Relaxed structures: BaSrHf2O6

In BaSrHf2O6 at 3 GPa, every Ba atom was replaced by Ca, Sn or Pb. Each began in the structure of BaSrHf2O6, and the atoms and the lattice relaxed at 3 GPa within its symmetry.

BaSrHf2O6 (P4/mmm), at 3 GPa, relaxed in PBE (VASP):
{"group": "P4/mmm", "cell": {"a": 4.145, "c": 8.289}, "sites": [["Ba", "1c", 0.5, 0.5, 0], ["Hf", "2g", 0, 0, 0.2535], ["O", "1a", 0, 0, 0], ["O", "1b", 0, 0, 0.5], ["O", "4i", 0, 0.5, 0.2569], ["Sr", "1d", 0.5, 0.5, 0.5]]}

CaSrHf2O6 (P4/mmm), at 3 GPa, relaxed in PBE (VASP):
{"group": "P4/mmm", "cell": {"a": 4.096, "c": 8.191}, "sites": [["Ca", "1c", 0.5, 0.5, 0], ["Hf", "2g", 0, 0, 0.2478], ["O", "1a", 0, 0, 0], ["O", "1b", 0, 0, 0.5], ["O", "4i", 0, 0.5, 0.246], ["Sr", "1d", 0.5, 0.5, 0.5]]}

SnSrHf2O6 (P4/mmm), at 3 GPa, relaxed in PBE (VASP):
{"group": "P4/mmm", "cell": {"a": 4.113, "c": 8.232}, "sites": [["Hf", "2g", 0, 0, 0.2502], ["O", "1a", 0, 0, 0], ["O", "1b", 0, 0, 0.5], ["O", "4i", 0, 0.5, 0.255], ["Sn", "1c", 0.5, 0.5, 0], ["Sr", "1d", 0.5, 0.5, 0.5]]}

PbSrHf2O6 (P4/mmm), at 3 GPa, relaxed in PBE (VASP):
{"group": "P4/mmm", "cell": {"a": 4.12, "c": 8.245}, "sites": [["Hf", "2g", 0, 0, 0.251], ["O", "1a", 0, 0, 0], ["O", "1b", 0, 0, 0.5], ["O", "4i", 0, 0.5, 0.2558], ["Pb", "1c", 0.5, 0.5, 0], ["Sr", "1d", 0.5, 0.5, 0.5]]}
